Relaxed structures: Mg2ZnO3

Films of Mg2ZnO3 with (010) faces were cut to different thicknesses. Each has the bulk's composition, and bare surfaces. Indices refer to the conventional cell of the ordered crystal (C2/m). On the cubic axes of the simpler crystal in which Mg and Zn aren't told apart, (010) is of the type {110}. The in-plane lattice was held at the bulk's, and all atoms relaxed.

The (010) surface of Mg2ZnO3 (C2/m), 4.5 Å film, relaxed in PBE (VASP):
12
Lattice="5.2354 0 0 -1.7571 4.9417 0 0 0 16.0545" pbc="T T F"
Zn 0 0 6.594
O 3.578 1.172 6.575
Mg 1.739 2.471 6.588
O -0.1 3.77 6.575
Mg 2.618 0 8.027
O 0.933 1.325 8.027
Mg -0.879 2.471 8.027
O 2.545 3.617 8.027
Zn 0 0 9.461
O 3.578 1.172 9.48
Mg 1.739 2.471 9.467
O -0.1 3.77 9.48

The (010) surface of Mg2ZnO3 (C2/m), 9.1 Å film, relaxed in PBE (VASP):
24
Lattice="5.2354 0 0 -1.7571 4.9417 0 0 0 20.5935" pbc="T T F"
Zn 0 0 6.639
O 3.536 1.203 6.578
Mg 1.739 2.471 6.615
O -0.058 3.739 6.578
Mg 2.618 0 7.932
Mg -0.879 2.471 7.947
O 0.904 1.29 8.005
O 2.574 3.652 8.005
O 3.461 1.229 9.529
O 0.017 3.712 9.529
Zn 0 0 9.589
Mg 1.739 2.471 9.583
Mg 2.618 0 11.01
Zn -0.879 2.471 11.005
O 0.896 1.241 11.064
O 2.582 3.7 11.064
Mg 0 0 12.646
O 3.452 1.181 12.588
O 0.026 3.761 12.588
Mg 1.739 2.471 12.662
Mg 2.618 0 13.978
O 0.821 1.268 14.015
Zn -0.879 2.471 13.955
O 2.657 3.674 14.015

The (010) surface of Mg2ZnO3 (C2/m), 13.6 Å film, relaxed in PBE (VASP):
36
Lattice="5.2354 0 0 -1.7571 4.9417 0 0 0 25.1326" pbc="T T F"
Zn 0 0 6.631
O 3.539 1.202 6.577
Mg 1.739 2.471 6.612
O -0.061 3.74 6.577
Mg 2.618 0 7.935
O 0.906 1.291 8.004
Mg -0.879 2.471 7.954
O 2.572 3.651 8.004
O 3.467 1.23 9.525
O 0.011 3.712 9.525
Zn 0 0 9.568
Mg 1.739 2.471 9.571
Mg 2.618 0 11.029
Zn -0.879 2.471 11.045
O 0.911 1.233 11.072
O 2.567 3.709 11.072
Mg 0 0 12.566
O 3.476 1.204 12.566
Mg 1.739 2.471 12.566
O 0.002 3.738 12.566
Mg 2.618 0 14.104
O 0.911 1.233 14.061
Zn -0.879 2.471 14.088
O 2.567 3.709 14.061
Zn 0 0 15.565
O 3.467 1.23 15.607
Mg 1.739 2.471 15.561
O 0.011 3.712 15.607
O 0.906 1.291 17.128
O 2.572 3.651 17.128
Mg 2.618 0 17.198
Mg -0.879 2.471 17.179
Zn 0 0 18.501
Mg 1.739 2.471 18.521
O 3.539 1.202 18.556
O -0.061 3.74 18.556
